Computed properties of AsSb3Se3Te3 (R3m)

This crystal was modelled from BiSb3Se3Te3 (R3m; itself made from BiSb3Te6 by substitution) by replacing Bi by As.

Method
Structure relaxed by PBE+D3(BJ) in the program VASP. Also run on that structure: G0W0@PBE (VASP). Relaxed separately: the machine-learned potential SevenNet-0+D3(BJ).

Computing times, on virtual CPUs of a shared server
Method | k-points | One run
PBE+D3(BJ) (VASP) | 7×7×7 | 1.9 min on 6 CPUs
G0W0@PBE (VASP) | 3×3×3 | 2.6 h on 8 CPUs
SevenNet-0+D3(BJ) | n/a | under 1 s on 1 CPU
One run is the wall time to compute the 10-atom cell from scratch, at fixed geometry with those k-points, plus any analysis of its bands, orbitals and charges, which differs between methods.

The G0W0@PBE k-mesh misses a band edge, which was reached by a step of 0.39 eV along the PBE+D3(BJ) bands. Spin-orbit coupling is left out of the properties listed below, though the crystal holds Te.

Properties
Property | Method and value
Band gap (eV) | G0W0@PBE gives 0.15
Formation energy (eV/atom) | PBE+D3(BJ) gives −0.143, SevenNet-0+D3(BJ) gives −0.170
Volume per atom (Å³) | PBE+D3(BJ) gives 27.50, SevenNet-0+D3(BJ) gives 27.99

mBJ in the program VASP has no result, as it failed a test of convergence.

Stability
At 0 K, SevenNet-0+D3(BJ) finds a vibration that is very soft or unstable.

Structure
The crystal is trigonal (R3m). Its primitive cell in POSCAR format:
AsSb3Se3Te3
1.0
2.0439 3.5401 0
-2.0439 3.5401 0
0 -2.3601 19.0054
Se Sb Te As
3 3 3 1
Direct
0.1112 0.1112 0.3337
0.6039 0.6039 0.8117
0.4954 0.4954 0.4862
0.2976 0.2976 0.8928
0.7031 0.7031 0.1092
0.1943 0.1943 0.583
0.4012 0.4012 0.2036
0.8925 0.8925 0.6775
0.9995 0.9995 0.9986
0.8012 0.8012 0.4036

As has 6 Se at 2.71 to 2.83 Å.